Relaxed structures: InAlS2

In InAlS2, a fraction x of the S atoms was replaced by Se. Every composition used one cell of 8 atoms with 4 of these sites, and the atoms and the lattice relaxed.

In2Al2SeS3 (Cm), relaxed in PBEsol (VASP):
{"group": "Cm", "cell": {"a": 10.53, "b": 5.815, "c": 6.776, "beta": 93.95}, "sites": [["Al", "4b", 0.0014, 0.2556, 0.994], ["In", "2a", 0.2314, 0, 0.5598], ["In", "2a", 0.2611, 0.5, 0.4454], ["S", "2a", 0.0084, 0, 0.7436], ["S", "2a", 0.1662, 0.5, 0.0398], ["S", "2a", 0.3365, 0, 0.9531], ["Se", "2a", 0.4935, 0.5, 0.2705]]}

InAlSeS (Cm), unstable to distortion according to a learned potential, relaxed in PBEsol (VASP):
{"group": "Cm", "cell": {"a": 10.685, "b": 5.873, "c": 6.775, "beta": 93.12}, "sites": [["Al", "4b", 0.4954, 0.2472, 0.0045], ["In", "2a", 0.2381, 0, 0.5603], ["In", "2a", 0.2698, 0.5, 0.4476], ["S", "2a", 0.3352, 0, 0.9638], ["S", "2a", 0.4902, 0.5, 0.2559], ["Se", "2a", 0.0041, 0, 0.7274], ["Se", "2a", 0.1719, 0.5, 0.0361]]}

In2Al2Se3S (Cm), unstable to distortion according to a learned potential, relaxed in PBEsol (VASP):
{"group": "Cm", "cell": {"a": 10.765, "b": 5.91, "c": 6.962, "beta": 94.13}, "sites": [["Al", "4b", 0.0032, 0.2559, 0.0013], ["In", "2a", 0.2354, 0, 0.5533], ["In", "2a", 0.2652, 0.5, 0.4364], ["S", "2a", 0.163, 0.5, 0.0434], ["Se", "2a", 0.0067, 0, 0.7337], ["Se", "2a", 0.3269, 0, 0.963], ["Se", "2a", 0.4965, 0.5, 0.2677]]}

InAlSe2 (C2/m), unstable to distortion according to a learned potential, relaxed in PBEsol (VASP):
{"group": "C2/m", "cell": {"a": 10.881, "b": 5.981, "c": 6.96, "beta": 93.44}, "sites": [["Al", "4g", 0, 0.2533, 0], ["In", "4i", 0.2333, 0, 0.5555], ["Se", "4i", 0.0041, 0, 0.7324], ["Se", "4i", 0.172, 0.5, 0.0337]]}
